Relaxed structures: C26H16S2

In C26H16S2, every S atom was replaced by O, Se or Te. Each began in the structure of C26H16S2, and the atoms and the lattice relaxed within its symmetry.

C26H16S2 (P2/c), relaxed in r2SCAN+D3(BJ):
{"group": "P2/c", "cell": {"a": 19.054, "b": 6.179, "c": 7.78, "beta": 101.72}, "sites": [["C", "4g", 0.036, 0.0914, 0.2621], ["C", "4g", 0.0739, 0.277, 0.6741], ["C", "4g", 0.089, 0.0789, 0.7644], ["C", "4g", 0.1274, 0.4239, 0.6624], ["C", "4g", 0.1601, 0.0322, 0.8439], ["C", "4g", 0.1976, 0.3762, 0.7459], ["C", "4g", 0.2148, 0.1796, 0.8374], ["C", "4g", 0.2905, 0.1631, 0.9108], ["C", "4g", 0.328, 0.0014, 0.5132], ["C", "4g", 0.3282, 0.3481, 0.8734], ["C", "4g", 0.401, 0.0198, 0.0761], ["C", "4g", 0.4017, 0.3697, 0.9355], ["C", "4g", 0.4376, 0.2039, 0.0372], ["H", "4g", 0.0195, 0.3102, 0.6064], ["H", "4g", 0.06, 0.2514, 0.2778], ["H", "4g", 0.1155, 0.4282, 0.0871], ["H", "4g", 0.1724, 0.1215, 0.4105], ["H", "4g", 0.2999, 0.144, 0.544], ["H", "4g", 0.4297, 0.4876, 0.4047], ["H", "4g", 0.4299, 0.1069, 0.6571], ["H", "4g", 0.4948, 0.2153, 0.0865], ["S", "4g", 0.2723, 0.4616, 0.2494]]}

C26H16S2 (P2/c), relaxed in rVV10:
{"group": "P2/c", "cell": {"a": 19.122, "b": 6.178, "c": 7.751, "beta": 101.41}, "sites": [["C", "4g", 0.0361, 0.0932, 0.2741], ["C", "4g", 0.0733, 0.2779, 0.9001], ["C", "4g", 0.089, 0.0783, 0.825], ["C", "4g", 0.1267, 0.4265, 0.9655], ["C", "4g", 0.1604, 0.032, 0.817], ["C", "4g", 0.1971, 0.3789, 0.9525], ["C", "4g", 0.2149, 0.181, 0.8787], ["C", "4g", 0.2909, 0.1648, 0.8815], ["C", "4g", 0.3283, 0.3515, 0.9562], ["C", "4g", 0.3289, 0.0012, 0.3172], ["C", "4g", 0.402, 0.3737, 0.968], ["C", "4g", 0.4022, 0.0205, 0.8275], ["C", "4g", 0.4384, 0.2065, 0.9026], ["H", "4g", 0.0187, 0.3113, 0.9131], ["H", "4g", 0.0602, 0.2543, 0.2825], ["H", "4g", 0.1143, 0.4245, 0.5288], ["H", "4g", 0.1732, 0.1229, 0.263], ["H", "4g", 0.3011, 0.1455, 0.2589], ["H", "4g", 0.4298, 0.4821, 0.5266], ["H", "4g", 0.4314, 0.1074, 0.2758], ["H", "4g", 0.4958, 0.2187, 0.9105], ["S", "4g", 0.2717, 0.4559, 0.5236]]}

C26H16S2 (P2/c), relaxed in r2SCAN+D4:
{"group": "P2/c", "cell": {"a": 19.032, "b": 6.207, "c": 7.824, "beta": 101.43}, "sites": [["C", "4g", 0.036, 0.0908, 0.2622], ["C", "4g", 0.0742, 0.2757, 0.6748], ["C", "4g", 0.0891, 0.0788, 0.7648], ["C", "4g", 0.1278, 0.4222, 0.6637], ["C", "4g", 0.1599, 0.0328, 0.8445], ["C", "4g", 0.1978, 0.3749, 0.7473], ["C", "4g", 0.2147, 0.1797, 0.8384], ["C", "4g", 0.2902, 0.1633, 0.912], ["C", "4g", 0.3273, 0.0006, 0.5139], ["C", "4g", 0.3281, 0.3469, 0.8748], ["C", "4g", 0.4003, 0.0201, 0.0764], ["C", "4g", 0.4015, 0.368, 0.9366], ["C", "4g", 0.4371, 0.2029, 0.0378], ["H", "4g", 0.02, 0.3086, 0.607], ["H", "4g", 0.06, 0.2501, 0.2778], ["H", "4g", 0.1161, 0.4307, 0.0888], ["H", "4g", 0.1721, 0.1202, 0.4108], ["H", "4g", 0.299, 0.1423, 0.5444], ["H", "4g", 0.429, 0.1061, 0.657], ["H", "4g", 0.4298, 0.4902, 0.4061], ["H", "4g", 0.4943, 0.214, 0.0868], ["S", "4g", 0.2726, 0.4639, 0.2512]]}

C26H16O2 (P2/c), relaxed in r2SCAN+D3(BJ):
{"group": "P2/c", "cell": {"a": 19.208, "b": 6.026, "c": 7.13, "beta": 96.85}, "sites": [["C", "4g", 0.0352, 0.0607, 0.2677], ["C", "4g", 0.0765, 0.3184, 0.8866], ["C", "4g", 0.089, 0.1084, 0.8098], ["C", "4g", 0.1305, 0.4653, 0.9446], ["C", "4g", 0.1583, 0.0449, 0.793], ["C", "4g", 0.1977, 0.3986, 0.9209], ["C", "4g", 0.213, 0.1905, 0.8477], ["C", "4g", 0.2884, 0.1824, 0.8569], ["C", "4g", 0.3122, 0.3874, 0.9333], ["C", "4g", 0.3373, 0.0251, 0.8153], ["C", "4g", 0.3822, 0.4436, 0.9704], ["C", "4g", 0.408, 0.0778, 0.8512], ["C", "4g", 0.4301, 0.2836, 0.9272], ["H", "4g", 0.0234, 0.3623, 0.9071], ["H", "4g", 0.0577, 0.2258, 0.271], ["H", "4g", 0.1209, 0.3771, 0.5094], ["H", "4g", 0.1686, 0.1186, 0.2395], ["H", "4g", 0.3207, 0.1355, 0.2588], ["H", "4g", 0.398, 0.3974, 0.5317], ["H", "4g", 0.4468, 0.0429, 0.3205], ["H", "4g", 0.4857, 0.3184, 0.9532], ["O", "4g", 0.2574, 0.4796, 0.471]]}

C26H16O2 (P2/c), relaxed in rVV10:
{"group": "P2/c", "cell": {"a": 19.295, "b": 6.018, "c": 7.133, "beta": 97.43}, "sites": [["C", "4g", 0.0354, 0.0623, 0.268], ["C", "4g", 0.0772, 0.3196, 0.8876], ["C", "4g", 0.0894, 0.1075, 0.8108], ["C", "4g", 0.1316, 0.4672, 0.9464], ["C", "4g", 0.1588, 0.0434, 0.7943], ["C", "4g", 0.1988, 0.3996, 0.9229], ["C", "4g", 0.2139, 0.1898, 0.8496], ["C", "4g", 0.2893, 0.1811, 0.8581], ["C", "4g", 0.3138, 0.3875, 0.934], ["C", "4g", 0.3379, 0.0218, 0.8154], ["C", "4g", 0.3841, 0.4438, 0.969], ["C", "4g", 0.4089, 0.0746, 0.849], ["C", "4g", 0.4317, 0.2821, 0.9246], ["H", "4g", 0.0241, 0.3651, 0.9078], ["H", "4g", 0.0578, 0.229, 0.2714], ["H", "4g", 0.1223, 0.3737, 0.5114], ["H", "4g", 0.169, 0.1215, 0.2408], ["H", "4g", 0.3208, 0.1402, 0.2593], ["H", "4g", 0.4004, 0.3954, 0.5292], ["H", "4g", 0.4474, 0.0473, 0.3169], ["H", "4g", 0.4875, 0.3174, 0.9486], ["O", "4g", 0.2591, 0.4766, 0.473]]}

C26H16O2 (P2/c), relaxed in r2SCAN+D4:
{"group": "P2/c", "cell": {"a": 19.212, "b": 6.045, "c": 7.171, "beta": 96.83}, "sites": [["C", "4g", 0.0352, 0.0604, 0.2673], ["C", "4g", 0.0763, 0.3171, 0.8857], ["C", "4g", 0.0889, 0.1082, 0.809], ["C", "4g", 0.1302, 0.4639, 0.9434], ["C", "4g", 0.1582, 0.0457, 0.7917], ["C", "4g", 0.1973, 0.3978, 0.9195], ["C", "4g", 0.2128, 0.191, 0.8462], ["C", "4g", 0.2881, 0.1834, 0.8558], ["C", "4g", 0.3117, 0.3873, 0.9325], ["C", "4g", 0.3371, 0.0271, 0.8142], ["C", "4g", 0.3816, 0.4435, 0.9703], ["C", "4g", 0.4078, 0.0799, 0.8506], ["C", "4g", 0.4296, 0.2846, 0.9273], ["H", "4g", 0.0232, 0.3606, 0.9067], ["H", "4g", 0.0577, 0.2251, 0.2704], ["H", "4g", 0.1206, 0.3792, 0.5084], ["H", "4g", 0.1686, 0.1171, 0.2381], ["H", "4g", 0.3207, 0.1328, 0.2571], ["H", "4g", 0.3972, 0.3981, 0.5321], ["H", "4g", 0.4466, 0.04, 0.32], ["H", "4g", 0.4852, 0.3194, 0.9539], ["O", "4g", 0.2568, 0.4803, 0.4702]]}

C26H16Se2 (P2/c), relaxed in rVV10:
{"group": "P2/c", "cell": {"a": 18.929, "b": 6.189, "c": 8.165, "beta": 102.08}, "sites": [["C", "4g", 0.0364, 0.1179, 0.2758], ["C", "4g", 0.0701, 0.25, 0.9033], ["C", "4g", 0.0885, 0.0567, 0.8287], ["C", "4g", 0.1223, 0.402, 0.9702], ["C", "4g", 0.1613, 0.0209, 0.8226], ["C", "4g", 0.1943, 0.3642, 0.9602], ["C", "4g", 0.215, 0.1735, 0.8864], ["C", "4g", 0.2919, 0.1601, 0.8879], ["C", "4g", 0.328, 0.0033, 0.3178], ["C", "4g", 0.3326, 0.3399, 0.9632], ["C", "4g", 0.4018, 0.0141, 0.823], ["C", "4g", 0.4067, 0.3577, 0.9702], ["C", "4g", 0.4411, 0.1937, 0.899], ["H", "4g", 0.0144, 0.2756, 0.9144], ["H", "4g", 0.0615, 0.2778, 0.2859], ["H", "4g", 0.1077, 0.4539, 0.5327], ["H", "4g", 0.1761, 0.129, 0.2677], ["H", "4g", 0.298, 0.1424, 0.2576], ["H", "4g", 0.4291, 0.1119, 0.2663], ["H", "4g", 0.437, 0.4971, 0.0293], ["H", "4g", 0.4989, 0.2034, 0.9033], ["Se", "4g", 0.274, 0.4497, 0.5429]]}

C26H16Se2 (P2/c), relaxed in r2SCAN+D4:
{"group": "P2/c", "cell": {"a": 18.848, "b": 6.259, "c": 8.205, "beta": 102.23}, "sites": [["C", "4g", 0.0364, 0.1146, 0.2609], ["C", "4g", 0.0708, 0.2468, 0.6684], ["C", "4g", 0.0886, 0.0572, 0.7605], ["C", "4g", 0.1231, 0.3962, 0.6548], ["C", "4g", 0.1609, 0.0221, 0.8396], ["C", "4g", 0.1946, 0.3597, 0.7372], ["C", "4g", 0.2146, 0.1724, 0.8308], ["C", "4g", 0.2912, 0.1596, 0.9059], ["C", "4g", 0.3268, 0.0007, 0.511], ["C", "4g", 0.3318, 0.3363, 0.8713], ["C", "4g", 0.4004, 0.0169, 0.0785], ["C", "4g", 0.4058, 0.3543, 0.9379], ["C", "4g", 0.4398, 0.1931, 0.0418], ["H", "4g", 0.0154, 0.2714, 0.6014], ["H", "4g", 0.0614, 0.2718, 0.2756], ["H", "4g", 0.1091, 0.4623, 0.0786], ["H", "4g", 0.1753, 0.1253, 0.4082], ["H", "4g", 0.2967, 0.1373, 0.5408], ["H", "4g", 0.4274, 0.1067, 0.6613], ["H", "4g", 0.4361, 0.4913, 0.9093], ["H", "4g", 0.4974, 0.2025, 0.0945], ["Se", "4g", 0.2741, 0.4596, 0.2353]]}

C26H16Te2 (P2/c), relaxed in rVV10:
{"group": "P2/c", "cell": {"a": 18.337, "b": 6.248, "c": 8.828, "beta": 100.08}, "sites": [["C", "4g", 0.0367, 0.1718, 0.2791], ["C", "4g", 0.0595, 0.1884, 0.906], ["C", "4g", 0.0858, 0.008, 0.8345], ["C", "4g", 0.1078, 0.3475, 0.9724], ["C", "4g", 0.162, 0.0068, 0.3311], ["C", "4g", 0.1835, 0.3311, 0.967], ["C", "4g", 0.212, 0.1534, 0.8957], ["C", "4g", 0.2918, 0.1509, 0.8972], ["C", "4g", 0.3295, 0.0045, 0.3242], ["C", "4g", 0.3336, 0.3239, 0.9723], ["C", "4g", 0.4053, 0.014, 0.8248], ["C", "4g", 0.4098, 0.3414, 0.9747], ["C", "4g", 0.4456, 0.1866, 0.9], ["H", "4g", 0.0011, 0.1982, 0.9142], ["H", "4g", 0.0634, 0.3286, 0.2939], ["H", "4g", 0.0867, 0.4814, 0.0312], ["H", "4g", 0.1825, 0.1467, 0.2777], ["H", "4g", 0.2991, 0.1387, 0.2645], ["H", "4g", 0.4331, 0.1062, 0.2658], ["H", "4g", 0.441, 0.4752, 0.0333], ["H", "4g", 0.4951, 0.1983, 0.599], ["Te", "4g", 0.2668, 0.4528, 0.5644]]}

C26H16Te2 (P2/c), relaxed in r2SCAN+D4:
{"group": "P2/c", "cell": {"a": 18.32, "b": 6.361, "c": 8.882, "beta": 102.07}, "sites": [["C", "4g", 0.0369, 0.1753, 0.2799], ["C", "4g", 0.0606, 0.1761, 0.9069], ["C", "4g", 0.086, 0.0017, 0.8351], ["C", "4g", 0.109, 0.3337, 0.9714], ["C", "4g", 0.1615, 0.0095, 0.3302], ["C", "4g", 0.1841, 0.3215, 0.9641], ["C", "4g", 0.2116, 0.149, 0.893], ["C", "4g", 0.291, 0.1495, 0.8935], ["C", "4g", 0.3277, 0.0012, 0.3213], ["C", "4g", 0.3331, 0.3194, 0.968], ["C", "4g", 0.4031, 0.0181, 0.8228], ["C", "4g", 0.409, 0.3379, 0.9711], ["C", "4g", 0.4439, 0.1871, 0.8979], ["H", "4g", 0.0027, 0.1827, 0.9164], ["H", "4g", 0.0639, 0.328, 0.2957], ["H", "4g", 0.0885, 0.4634, 0.0301], ["H", "4g", 0.1815, 0.1451, 0.2768], ["H", "4g", 0.2968, 0.1327, 0.2619], ["H", "4g", 0.4303, 0.0988, 0.2648], ["H", "4g", 0.4406, 0.469, 0.0294], ["H", "4g", 0.4969, 0.199, 0.6], ["Te", "4g", 0.2676, 0.466, 0.558]]}
